Relaxed structures: SrHfO3

In SrHfO3, every Hf atom was replaced by Zr or Sn. Each began in the structure of SrHfO3, and the atoms and the lattice relaxed within its symmetry.

SrSnO3 (Pm-3m), unstable to distortion according to a learned potential, relaxed in PBE (Quantum ESPRESSO):
{"group": "Pm-3m", "cell": {"a": 4.102}, "sites": [["O", "3c", 0, 0.5, 0.5], ["Sn", "1b", 0.5, 0.5, 0.5], ["Sr", "1a", 0, 0, 0]]}
